Crystal record: TaNbPd10 (C2/m)

TaNbPd10 was modelled from TaPd5 (Cmmm) by replacing 50% of the Ta by Hf in an ordered pattern, then replacing Hf by Nb.

r2SCAN: meta-GGA DFT, gave the structure
HSE06: hybrid DFT, relaxed for itself
PBEsol: plane-wave DFT, relaxed for itself
PET-OMat-S: machine-learned potential, relaxed for itself

Computing times, on virtual CPUs of a shared AMD EPYC server
Method | k-points | One run
r2SCAN | 5×5×5 | 1.8 min on 1 CPU
PBEsol | 5×5×5 | 60 s on 1 CPU
r2SCAN (second run) | 5×5×5 | 64 s on 1 CPU
HSE06 | 5×5×5 | 95 s on 6 CPUs
PET-OMat-S | n/a | under 1 s on 1 CPU
One run is the wall time to compute the 12-atom cell from scratch, at fixed geometry with those k-points, plus any analysis of its bands, orbitals and charges, which differs between methods.

HSE06 tends to make a metal's bands too wide and its moments too large, so a GGA is often nearer to measurement. The density of states is a broadened average over interpolated bands, and can be 20% or more from the value at the Fermi level itself.

Monoclinic, C2/m (No. 12), with a = 7.921 Å, b = 7.924 Å, c = 6.133 Å, β = 108.8°
Pd 4e (1/4, 1/4, 0), 4i (0.171, 0, 0.680), 4i (0.330, 0, 0.319), 8j (0.082, 0.251, 0.328)
Nb 2a (0, 0, 0)
Ta 2b (0, 1/2, 0)

At 0 K, r2SCAN finds no imaginary vibration at the zone centre.

Property | r2SCAN | HSE06 | PBEsol | PET-OMat-S
Formation energy (eV/atom) | −0.388 | −0.500 | −0.398 | −0.391
Volume per atom (Å³) | 15.18 | 15.13 | 14.86 | 15.56
Bulk modulus (GPa) | n/a | n/a | 215 | 175
Density of states within 0.4 eV of E_F (states/eV per atom) | 0.51 | 0.37 | 0.57 | n/a
Shear modulus (GPa) | n/a | n/a | 89 | 73
Debye temperature from elasticity (K) | n/a | n/a | 362 | 330
Highest phonon at Γ (cm⁻¹) | 224 | n/a | 229 | 214

It has no band gap in r2SCAN. It has none in HSE06 either.